Relaxed structures: InHF2

Biaxial strain was applied to InHF2 in the (001) plane. Positive strain is tensile. Indices refer to the conventional cell of the ordered crystal (P4/mmm). The atoms and the rest of the lattice relaxed, so that the only stress is the imposed one.

InHF2 (P4/mmm), relaxed in PBEsol (Quantum ESPRESSO):
{"group": "P4/mmm", "cell": {"a": 4.202, "c": 3.676}, "sites": [["F", "2f", 0, 0.5, 0], ["H", "1b", 0, 0, 0.5], ["In", "1a", 0, 0, 0]]}

InHF2 (P4/mmm), -0.8% biaxial strain in the (001) plane, relaxed in PBEsol (Quantum ESPRESSO):
{"group": "P4/mmm", "cell": {"a": 4.168, "c": 3.683}, "sites": [["F", "2f", 0, 0.5, 0], ["H", "1b", 0, 0, 0.5], ["In", "1a", 0, 0, 0]]}

InHF2 (P4/mmm), -1.6% biaxial strain in the (001) plane, relaxed in PBEsol (Quantum ESPRESSO):
{"group": "P4/mmm", "cell": {"a": 4.134, "c": 3.691}, "sites": [["F", "2f", 0, 0.5, 0], ["H", "1b", 0, 0, 0.5], ["In", "1a", 0, 0, 0]]}

InHF2 (P4/mmm), -2.4% biaxial strain in the (001) plane, relaxed in PBEsol (Quantum ESPRESSO):
{"group": "P4/mmm", "cell": {"a": 4.101, "c": 3.699}, "sites": [["F", "2f", 0, 0.5, 0], ["H", "1b", 0, 0, 0.5], ["In", "1a", 0, 0, 0]]}

InHF2 (P4/mmm), -2.4% biaxial strain in the (001) plane, other dimensions held, relaxed in PBEsol (Quantum ESPRESSO):
{"group": "P4/mmm", "cell": {"a": 4.101, "c": 3.676}, "sites": [["F", "2f", 0, 0.5, 0], ["H", "1b", 0, 0, 0.5], ["In", "1a", 0, 0, 0]]}
